Relaxed structures: HfRhPtZn

In HfRhPtZn, every Rh atom was replaced by Ag or Au. Each began in the structure of HfRhPtZn, and the atoms and the lattice relaxed within its symmetry.

HfRhPtZn (I-4m2), relaxed in LDA (VASP):
{"group": "I-4m2", "cell": {"a": 4.078, "c": 7.187}, "sites": [["Hf", "2a", 0, 0, 0], ["Pt", "2c", 0, 0.5, 0.25], ["Rh", "2d", 0, 0.5, 0.75], ["Zn", "2b", 0, 0, 0.5]]}

HfRhPtZn (I-4m2), relaxed in SOGGA11 (VASP):
{"group": "I-4m2", "cell": {"a": 4.188, "c": 7.288}, "sites": [["Hf", "2a", 0, 0, 0], ["Pt", "2c", 0, 0.5, 0.25], ["Rh", "2d", 0, 0.5, 0.75], ["Zn", "2b", 0, 0, 0.5]]}

HfRhPtZn (I-4m2), relaxed in r2SCAN+SOC (our DFT code):
{"group": "I-4m2", "cell": {"a": 4.144, "c": 7.227}, "sites": [["Hf", "2a", 0, 0, 0], ["Pt", "2c", 0, 0.5, 0.25], ["Rh", "2d", 0, 0.5, 0.75], ["Zn", "2b", 0, 0, 0.5]]}

HfRhPtZn (I-4m2), relaxed in HISS+SOC (our DFT code):
{"group": "I-4m2", "cell": {"a": 4.153, "c": 7.152}, "sites": [["Hf", "2a", 0, 0, 0], ["Pt", "2c", 0, 0.5, 0.25], ["Rh", "2d", 0, 0.5, 0.75], ["Zn", "2b", 0, 0, 0.5]]}

HfAgPtZn (started in I-4m2), unstable to distortion according to a learned potential, relaxed in PBEsol (our DFT code):
{"group": "F-43m", "cell": {"a": 6.405}, "sites": [["Ag", "4c", 0.25, 0.25, 0.25], ["Hf", "4a", 0, 0, 0], ["Pt", "4d", 0.25, 0.25, 0.75], ["Zn", "4b", 0, 0, 0.5]]}

HfAgPtZn (I-4m2), unstable to distortion according to a learned potential, relaxed in LDA (VASP):
{"group": "I-4m2", "cell": {"a": 4.487, "c": 6.348}, "sites": [["Ag", "2d", 0, 0.5, 0.75], ["Hf", "2a", 0, 0, 0], ["Pt", "2c", 0, 0.5, 0.25], ["Zn", "2b", 0, 0, 0.5]]}

HfAgPtZn (started in I-4m2), unstable to distortion according to a learned potential, relaxed in r2SCAN+SOC (our DFT code):
{"group": "F-43m", "cell": {"a": 6.436}, "sites": [["Ag", "4d", 0.25, 0.25, 0.75], ["Hf", "4a", 0, 0, 0], ["Pt", "4c", 0.25, 0.25, 0.25], ["Zn", "4b", 0, 0, 0.5]]}

HfAgPtZn (I-4m2), unstable to distortion according to a learned potential, relaxed in HSE06 (our DFT code):
{"group": "I-4m2", "cell": {"a": 4.575, "c": 6.462}, "sites": [["Ag", "2d", 0, 0.5, 0.75], ["Hf", "2a", 0, 0, 0], ["Pt", "2c", 0, 0.5, 0.25], ["Zn", "2b", 0, 0, 0.5]]}

HfAgPtZn (I-4m2), unstable to distortion according to a learned potential, relaxed in HISS+SOC (our DFT code):
{"group": "I-4m2", "cell": {"a": 4.557, "c": 6.444}, "sites": [["Ag", "2d", 0, 0.5, 0.75], ["Hf", "2a", 0, 0, 0], ["Pt", "2c", 0, 0.5, 0.25], ["Zn", "2b", 0, 0, 0.5]]}

HfAuPtZn (F-43m), unstable to distortion according to a learned potential, relaxed in PBEsol (our DFT code):
{"group": "F-43m", "cell": {"a": 6.429}, "sites": [["Au", "4c", 0.25, 0.25, 0.25], ["Hf", "4a", 0, 0, 0], ["Pt", "4d", 0.25, 0.25, 0.75], ["Zn", "4b", 0, 0, 0.5]]}

HfAuPtZn (started in F-43m), unstable to distortion according to a learned potential, relaxed in LDA (VASP):
{"group": "I-4m2", "cell": {"a": 4.509, "c": 6.378}, "sites": [["Au", "2d", 0, 0.5, 0.75], ["Hf", "2a", 0, 0, 0], ["Pt", "2c", 0, 0.5, 0.25], ["Zn", "2b", 0, 0, 0.5]]}

HfAuPtZn (F-43m), unstable to distortion according to a learned potential, relaxed in SOGGA11 (VASP):
{"group": "F-43m", "cell": {"a": 6.509}, "sites": [["Au", "4d", 0.25, 0.25, 0.75], ["Hf", "4a", 0, 0, 0], ["Pt", "4c", 0.25, 0.25, 0.25], ["Zn", "4b", 0, 0, 0.5]]}

HfAuPtZn (F-43m), unstable to distortion according to a learned potential, relaxed in r2SCAN+SOC (our DFT code):
{"group": "F-43m", "cell": {"a": 6.457}, "sites": [["Au", "4c", 0.25, 0.25, 0.25], ["Hf", "4a", 0, 0, 0], ["Pt", "4d", 0.25, 0.25, 0.75], ["Zn", "4b", 0, 0, 0.5]]}

HfAuPtZn (F-43m), unstable to distortion according to a learned potential, relaxed in HSE06 (our DFT code):
{"group": "F-43m", "cell": {"a": 6.484}, "sites": [["Au", "4d", 0.25, 0.25, 0.75], ["Hf", "4a", 0, 0, 0], ["Pt", "4c", 0.25, 0.25, 0.25], ["Zn", "4b", 0, 0, 0.5]]}

HfAuPtZn (F-43m), unstable to distortion according to a learned potential, relaxed in HISS+SOC (our DFT code):
{"group": "F-43m", "cell": {"a": 6.459}, "sites": [["Au", "4d", 0.25, 0.25, 0.75], ["Hf", "4a", 0, 0, 0], ["Pt", "4c", 0.25, 0.25, 0.25], ["Zn", "4b", 0, 0, 0.5]]}

HfAgPtZn (I-4m2), held on the lattice of HfRhPtZn, relaxed in r2SCAN (our DFT code):
{"group": "I-4m2", "cell": {"a": 4.147, "c": 7.231}, "sites": [["Ag", "2d", 0, 0.5, 0.75], ["Hf", "2a", 0, 0, 0], ["Pt", "2c", 0, 0.5, 0.25], ["Zn", "2b", 0, 0, 0.5]]}

HfAgPtZn (I-4m2), held on the lattice of HfRhPtZn, relaxed in PBEsol (our DFT code):
{"group": "I-4m2", "cell": {"a": 4.112, "c": 7.238}, "sites": [["Ag", "2d", 0, 0.5, 0.75], ["Hf", "2a", 0, 0, 0], ["Pt", "2c", 0, 0.5, 0.25], ["Zn", "2b", 0, 0, 0.5]]}

HfAgPtZn (I-4m2), held on the lattice of HfRhPtZn, relaxed in LDA (VASP):
{"group": "I-4m2", "cell": {"a": 4.078, "c": 7.187}, "sites": [["Ag", "2d", 0, 0.5, 0.75], ["Hf", "2a", 0, 0, 0], ["Pt", "2c", 0, 0.5, 0.25], ["Zn", "2b", 0, 0, 0.5]]}

HfAgPtZn (I-4m2), held on the lattice of HfRhPtZn, relaxed in r2SCAN+SOC (our DFT code):
{"group": "I-4m2", "cell": {"a": 4.144, "c": 7.227}, "sites": [["Ag", "2d", 0, 0.5, 0.75], ["Hf", "2a", 0, 0, 0], ["Pt", "2c", 0, 0.5, 0.25], ["Zn", "2b", 0, 0, 0.5]]}

HfAgPtZn (I-4m2), held on the lattice of HfRhPtZn, relaxed in HSE06 (our DFT code):
{"group": "I-4m2", "cell": {"a": 4.16, "c": 7.207}, "sites": [["Ag", "2d", 0, 0.5, 0.75], ["Hf", "2a", 0, 0, 0], ["Pt", "2c", 0, 0.5, 0.25], ["Zn", "2b", 0, 0, 0.5]]}

HfAgPtZn (I-4m2), held on the lattice of HfRhPtZn, relaxed in HISS+SOC (our DFT code):
{"group": "I-4m2", "cell": {"a": 4.153, "c": 7.152}, "sites": [["Ag", "2d", 0, 0.5, 0.75], ["Hf", "2a", 0, 0, 0], ["Pt", "2c", 0, 0.5, 0.25], ["Zn", "2b", 0, 0, 0.5]]}
